Tetragonal Ru2PtCoAl4 from first principles

Ru2PtCoAl4 was derived from Ru2IrCoAl4 (P4/mmm; itself made from RuAl by substitution) by replacing Ir by Pt.

How was it computed?
VASP relaxed the cell in r2SCAN, with PBE PAW potentials (Al, Co, Ru_pv, Pt), a 450 eV cutoff, Gaussian smearing of 0.1 eV. A copy was also relaxed with PBEsol (GPAW), the machine-learned potential SevenNet-0 and SCAN (VASP).

Computing times, on virtual CPUs of a shared Intel Xeon server
Method | k-points | One run
r2SCAN (VASP) | 9×9×6 | not given
r2SCAN (GPAW) | 9×9×6 | 2.3 min on 8 CPUs
PBEsol (GPAW) | 9×9×6 | 83 s on 4 CPUs
SCAN (VASP) | 9×9×6 | not given
SevenNet-0 | n/a | under 1 s on 1 CPU
One run is the wall time to compute the 8-atom cell from scratch, at fixed geometry with those k-points, plus any analysis of its bands, orbitals and charges, which differs between methods.

The properties listed below are for a state with no moment on Co. Bulk Ru2PtCoAl4 was computed without spin, since parallel spins gain little or nothing in it. At its relaxed geometry under PBEsol, an antiparallel start keeps its moments and ends about 10 meV per magnetic atom lower, which may be the k-mesh's error, so whether it is magnetic is left open. The density of states is a broadened average over interpolated bands, and can be 20% or more from the value at the Fermi level itself.

Where are the atoms?
The crystal is tetragonal (P4/mmm). Its primitive cell in JSON:
{"lattice_angstrom": [[4.2141, 0.0, 0.0], [0.0, 4.2141, 0.0], [0.0, 0.0, 5.8799]], "species": ["Al", "Al", "Al", "Al", "Co", "Ru", "Ru", "Pt"], "fractional": [[0.5, 0.0, 0.2412], [0.5, 0.0, 0.7588], [0.0, 0.5, 0.2412], [0.0, 0.5, 0.7588], [0.5, 0.5, 0.5], [0.5, 0.5, 0.0], [0.0, 0.0, 0.0], [0.0, 0.0, 0.5]]}

What is known of its stability?
At 0 K, SevenNet-0 finds no imaginary vibration in a supercell of 64 atoms.

What does the calculation predict?
Property | Method and value
Formation energy (eV/atom) | r2SCAN gives −0.815, PBEsol gives −0.736, SevenNet-0 gives −0.808
Volume per atom (Å³) | r2SCAN gives 13.05, PBEsol gives 13.05, SevenNet-0 gives 13.34, SCAN gives 12.76
Bulk modulus (GPa) | SevenNet-0 gives 191
Density of states at E_F (states/eV per atom) | r2SCAN gives 0.34, PBEsol gives 0.42, SCAN gives 0.33

It has no band gap in r2SCAN, and the states at the Fermi level are mainly Co d and Ru d.